Monoclinic Zr3Co2Ga4 from first principles

The starting structure is a calculated one from the Alexandria database (agm003339547).

How was it computed?
Our DFT code relaxed the cell in r2SCAN, with our DFT code's soft PAW datasets, plane waves to 500 eV, Gaussian smearing of 0.1 eV. That geometry also served for the hybrid HSE06 (our DFT code). A copy was also relaxed with PBEsol (our DFT code).

Computing times, on virtual CPUs of a shared AMD EPYC server
Method | k-points | One run
r2SCAN (our DFT code) | 8×8×4 | 83 s on 1 CPU
r2SCAN (VASP) | 8×8×4 | not given
PBEsol (our DFT code) | 8×8×4 | 65 s on 1 CPU
r2SCAN+rVV10 (our DFT code) | 8×8×4 | 94 s on 4 CPUs
HSE06 (our DFT code) | 8×8×4 | 79 s on 6 CPUs
One run is the wall time to compute the 9-atom cell from scratch, at fixed geometry with those k-points, plus any analysis of its bands, orbitals and charges, which differs between methods.

The properties listed below are for a state with no moment on Co. HSE06 tends to make a metal's bands too wide and its moments too large, so a GGA is often nearer to measurement. The density of states is a broadened average over interpolated bands, and can be 20% or more from the value at the Fermi level itself.

Where are the atoms?
The crystal is monoclinic (C2/m). Its primitive cell in fractional coordinates:
a, b, c = 5.397, 5.397, 7.761 Å; α, β, γ = 108.58°, 108.58°, 44.29°
Co 0.3136 0.3136 0.6329
Co 0.6864 0.6864 0.3671
Ga 0.0803 0.0803 0.393
Ga 0.9197 0.9197 0.607
Ga 0.2888 0.2888 0.9282
Ga 0.7112 0.7112 0.0718
Zr 0 0 0
Zr 0.3613 0.3613 0.3168
Zr 0.6387 0.6387 0.6832

What does the calculation predict?
Property | Method and value
Formation energy (eV/atom) | r2SCAN gives −0.526, PBEsol gives −0.568
Volume per atom (Å³) | r2SCAN gives 16.47, PBEsol gives 16.12
Bulk modulus (GPa) | PBEsol gives 138
Density of states at E_F (states/eV per atom) | r2SCAN gives 0.61, HSE06 gives 0.46, PBEsol gives 0.65
Shear modulus (GPa) | PBEsol gives 71
Debye temperature from elasticity (K) | PBEsol gives 400

It has no band gap in r2SCAN, and the states at the Fermi level are mainly Zr d and Co d. It has none in HSE06 either.

What is known of its stability?
At 0 K, PBEsol finds no imaginary vibration at the zone centre.